Relaxed structures: Ti4IrRh

Films of Ti4IrRh were cut with (110) or (101) faces. Each has the bulk's composition, and bare surfaces. The in-plane lattice was held at the bulk's, and all atoms relaxed.

The (110) surface of Ti4IrRh (P4/mmm), 8.6 Å film, relaxed in r2SCAN:
24
Lattice="9.7888 0 0 0 4.3201 0 0 0 19.445" pbc="T T F"
Ti 3.456 2.16 6.438
Ti 6.333 2.16 6.438
Ti 1.481 0 6.54
Ti 8.308 0 6.54
Ir 4.894 0 6.623
Rh 0 2.16 6.581
Rh 0 0 8.649
Ti 3.294 0 8.622
Ti 6.495 0 8.622
Ti 1.609 2.16 8.6
Ir 4.894 2.16 8.636
Ti 8.18 2.16 8.6
Ti 1.609 0 10.845
Ir 4.894 0 10.809
Ti 8.18 0 10.845
Rh 0 2.16 10.796
Ti 3.294 2.16 10.823
Ti 6.495 2.16 10.823
Ir 4.894 2.16 12.822
Rh 0 0 12.864
Ti 1.481 2.16 12.905
Ti 8.308 2.16 12.905
Ti 3.456 0 13.007
Ti 6.333 0 13.007

The (110) surface of Ti4IrRh (P4/mmm), 8.6 Å film, relaxed in PBEsol:
24
Lattice="9.6677 0 0 0 4.2967 0 0 0 19.445" pbc="T T F"
Ti 3.399 2.148 6.453
Ti 6.269 2.148 6.453
Ti 1.469 0 6.551
Ir 4.834 0 6.641
Ti 8.199 0 6.551
Rh 0 2.148 6.598
Ti 3.244 0 8.628
Ti 6.424 0 8.628
Ti 1.593 2.148 8.607
Ir 4.834 2.148 8.646
Ti 8.074 2.148 8.607
Rh 0 0 8.657
Ti 1.593 0 10.838
Ir 4.834 0 10.799
Ti 8.074 0 10.838
Rh 0 2.148 10.788
Ti 3.244 2.148 10.817
Ti 6.424 2.148 10.817
Rh 0 0 12.847
Ir 4.834 2.148 12.804
Ti 1.469 2.148 12.894
Ti 8.199 2.148 12.894
Ti 3.399 0 12.992
Ti 6.269 0 12.992
